Relaxed structures: SnSSe

In a sheet of SnSSe, every Sn atom was replaced by Ge, Zr or Hf. Each began in the structure of SnSSe, and the atoms and the in-plane lattice relaxed within its symmetry.

A sheet of HfSSe, relaxed in LDA (Quantum ESPRESSO) (doubtful):
6
Lattice="6.2824 0 0 0 3.638 0 0 0 16.2727" pbc="T T F"
Se 5.213 1.819 6.544
S 2.096 0 6.731
Hf 0.014 0 8.144
Hf 3.102 1.819 8.128
S 1.02 1.819 9.542
Se 4.185 0 9.729
